Relaxed structures: Si3Ge3N8

The amount of Se in Si3Ge3N8 was varied, by putting it in place of one N atom (site 2 of 8) in cells of 28 and 14 atoms. In each cell the atoms and the lattice relaxed.

Se substituting for N (site 2 of 8) in Si3Ge3N8 (Pm), 6.25% Se, spin-polarized, relaxed in PBEsol (GPAW):
28
Lattice="0 0 -5.9868 -4.014 6.8636 0 8.127 -0.0088 2.9934" pbc="T T T"
N -1.189 2.129 -5.238
Ge -1.362 5.64 -3.767
N 5.576 0.067 -3.692
N 1.522 1.904 -3.736
Ge -0.208 2.619 -3.743
N 0.055 4.455 -3.731
Si 1.651 5.16 -3.72
Si 5.484 1.095 -2.245
Si 2.426 1.55 -2.245
N -1.024 1.958 -2.245
N 4.08 2.195 -2.245
Ge 4.273 4.105 -2.245
N 2.472 4.645 -2.245
N -1.309 6.685 -2.245
N 5.576 0.067 -0.798
N 1.522 1.904 -0.754
N 0.055 4.455 -0.76
N 5.095 4.862 -0.76
Si 1.651 5.16 -0.77
Ge -0.208 2.619 -0.747
Ge -1.362 5.64 -0.723
Si 5.685 0.917 0.748
Si 2.322 1.49 0.748
Se 4.236 2.594 0.748
N 2.453 4.823 0.748
Ge 4.207 5.659 0.748
N -1.19 6.708 0.748
N 5.095 4.862 2.257

Se substituting for N (site 2 of 8) in Si3Ge3N8 (Pm), 12.5% Se, relaxed in PBEsol (GPAW):
14
Lattice="0 0.0002 -2.996 4.085 -7.0217 0.0004 -8.226 0.0344 0.0001" pbc="T T T"
Si 1.6 -6.006 -2.341
Si -1.923 -5.407 -2.341
N -5.4 -4.696 -2.341
Ge 0.22 -2.57 -2.342
N -1.66 -2.237 -2.342
N -5.38 -0.027 -2.342
N 1.725 -6.995 -0.843
N -2.853 -5.107 -0.843
Se 0.012 -4.681 -0.846
Ge -4.46 -4.173 -0.843
N -4.103 -2.33 -0.843
N 0.987 -1.754 -0.844
Si -2.437 -1.732 -0.843
Ge -5.505 -1.089 -0.844
